Relaxed structures: Ga2S2Te

Biaxial strain was applied to Ga2S2Te in the (0001) plane. Positive strain is tensile. Indices refer to the conventional cell of the ordered crystal (R-3m). The atoms and the rest of the lattice relaxed, so that the only stress is the imposed one.

Ga2S2Te (R-3m), relaxed in rev-vdW-DF2 (VASP):
{"group": "R-3m", "cell": {"a": 3.665, "c": 28.011}, "sites": [["Ga", "6c", 0, 0, 0.4082], ["S", "6c", 0, 0, 0.2189], ["Te", "3a", 0, 0, 0]]}

Ga2S2Te (R-3m), relaxed in LDA (SIESTA):
{"group": "R-3m", "cell": {"a": 3.622, "c": 27.095}, "sites": [["Ga", "6c", 0, 0, 0.4092], ["S", "6c", 0, 0, 0.2165], ["Te", "3a", 0, 0, 0]]}

Ga2S2Te (R-3m), -1% biaxial strain in the (0001) plane, relaxed in r2SCAN+D3(BJ) (VASP):
{"group": "R-3m", "cell": {"a": 3.607, "c": 28.148}, "sites": [["Ga", "6c", 0, 0, 0.4072], ["S", "6c", 0, 0, 0.2205], ["Te", "3a", 0, 0, 0]]}

Ga2S2Te (R-3m), -1% biaxial strain in the (0001) plane, relaxed in rev-vdW-DF2 (VASP):
{"group": "R-3m", "cell": {"a": 3.628, "c": 28.246}, "sites": [["Ga", "6c", 0, 0, 0.4081], ["S", "6c", 0, 0, 0.2189], ["Te", "3a", 0, 0, 0]]}

Ga2S2Te (R-3m), -1% biaxial strain in the (0001) plane, relaxed in LDA (SIESTA):
{"group": "R-3m", "cell": {"a": 3.586, "c": 27.392}, "sites": [["Ga", "6c", 0, 0, 0.409], ["S", "6c", 0, 0, 0.2167], ["Te", "3a", 0, 0, 0]]}

Ga2S2Te (R-3m), -2% biaxial strain in the (0001) plane, relaxed in r2SCAN+D3(BJ) (VASP):
{"group": "R-3m", "cell": {"a": 3.57, "c": 28.336}, "sites": [["Ga", "6c", 0, 0, 0.4072], ["S", "6c", 0, 0, 0.2203], ["Te", "3a", 0, 0, 0]]}

Ga2S2Te (R-3m), -2% biaxial strain in the (0001) plane, relaxed in rev-vdW-DF2 (VASP):
{"group": "R-3m", "cell": {"a": 3.592, "c": 28.505}, "sites": [["Ga", "6c", 0, 0, 0.408], ["S", "6c", 0, 0, 0.2189], ["Te", "3a", 0, 0, 0]]}

Ga2S2Te (R-3m), -2% biaxial strain in the (0001) plane, relaxed in LDA (SIESTA):
{"group": "R-3m", "cell": {"a": 3.55, "c": 27.682}, "sites": [["Ga", "6c", 0, 0, 0.4089], ["S", "6c", 0, 0, 0.2167], ["Te", "3a", 0, 0, 0]]}

Ga2S2Te (R-3m), -3% biaxial strain in the (0001) plane, relaxed in r2SCAN+D3(BJ) (VASP):
{"group": "R-3m", "cell": {"a": 3.534, "c": 28.559}, "sites": [["Ga", "6c", 0, 0, 0.4072], ["S", "6c", 0, 0, 0.2201], ["Te", "3a", 0, 0, 0]]}

Ga2S2Te (R-3m), -3% biaxial strain in the (0001) plane, relaxed in rev-vdW-DF2 (VASP):
{"group": "R-3m", "cell": {"a": 3.555, "c": 28.805}, "sites": [["Ga", "6c", 0, 0, 0.408], ["S", "6c", 0, 0, 0.2188], ["Te", "3a", 0, 0, 0]]}

Ga2S2Te (R-3m), -3% biaxial strain in the (0001) plane, relaxed in LDA (SIESTA):
{"group": "R-3m", "cell": {"a": 3.514, "c": 27.989}, "sites": [["Ga", "6c", 0, 0, 0.4089], ["S", "6c", 0, 0, 0.2167], ["Te", "3a", 0, 0, 0]]}

Ga2S2Te (R-3m), -3% biaxial strain in the (0001) plane, other dimensions held, relaxed in r2SCAN+D3(BJ) (VASP):
{"group": "R-3m", "cell": {"a": 3.534, "c": 27.967}, "sites": [["Ga", "6c", 0, 0, 0.4079], ["S", "6c", 0, 0, 0.2186], ["Te", "3a", 0, 0, 0]]}

Ga2S2Te (R-3m), -3% biaxial strain in the (0001) plane, other dimensions held, relaxed in rev-vdW-DF2 (VASP):
{"group": "R-3m", "cell": {"a": 3.555, "c": 28.014}, "sites": [["Ga", "6c", 0, 0, 0.409], ["S", "6c", 0, 0, 0.2169], ["Te", "3a", 0, 0, 0]]}

Ga2S2Te (R-3m), -3% biaxial strain in the (0001) plane, other dimensions held, relaxed in LDA (SIESTA):
{"group": "R-3m", "cell": {"a": 3.514, "c": 27.097}, "sites": [["Ga", "6c", 0, 0, 0.4099], ["S", "6c", 0, 0, 0.2145], ["Te", "3a", 0, 0, 0]]}
